Pb7SSe4Te2 (R-3m)

The starting structure is that of PbSe (Fm-3m), with 2/7 of the Se replaced by Te and 1/7 of the Se replaced by S in one ordered arrangement.

VASP relaxed the cell in r2SCAN, with PBE PAW potentials (S, Se, Te, Pb_d), a 450 eV cutoff, Gaussian smearing of 0.02 eV. That geometry also served for the hybrid HSE06 (VASP). A copy was also relaxed with PBEsol (VASP).

Computing times, on virtual CPUs of a shared Intel Xeon server
Method | k-points | One run
r2SCAN (VASP) | 7×7×7 | 4.7 min on 12 CPUs
PBEsol (VASP) | 7×7×7 | 2.7 min on 8 CPUs
HSE06 (VASP) | 4×4×4 | 68 min on 16 CPUs
One run is the wall time to compute the 14-atom cell from scratch, at fixed geometry with those k-points, plus any analysis of its bands, orbitals and charges, which differs between methods.

Spin-orbit coupling is left out of the properties listed below, though the crystal holds Pb and Te. The formation energy's elemental references include the S8 molecule.

The crystal is trigonal (R-3m). Its primitive cell in POSCAR format:
Pb7SSe4Te2
1.0
2.2102 0 3.8282
-4.4204 0 0
2.2102 -25.2401 -1.2761
S Se Te Pb
1 4 2 7
Direct
0.5 0 0.5
0.7885 0.577 0.3655
0.2115 0.423 0.6345
0.6435 0.2869 0.9304
0.3565 0.7131 0.0696
0.9275 0.855 0.7824
0.0725 0.1451 0.2176
0.4321 0.8642 0.2963
0.1452 0.2903 0.4355
0.8548 0.7097 0.5645
0.5679 0.1358 0.7037
0.287 0.574 0.861
0 0 0
0.713 0.426 0.139

Property | Method and value
Band gap (eV) | r2SCAN gives 0.78, HSE06 gives 0.91, PBEsol gives 0.31
Formation energy (eV/atom) | r2SCAN gives −0.622, PBEsol gives −0.487
Volume per atom (Å³) | r2SCAN gives 30.51, PBEsol gives 29.35

In r2SCAN the valence edge is mainly Pb s, Se p and Te p; the conduction edge is mainly Pb p. The tight-binding model GFN1-xTB disagrees on the volume per atom, giving 26.63 Å³. mBJ in the program VASP has no result, as it failed a test of convergence.

At 0 K, the machine-learned potential PET-OMat-S finds a vibration that is very soft or unstable.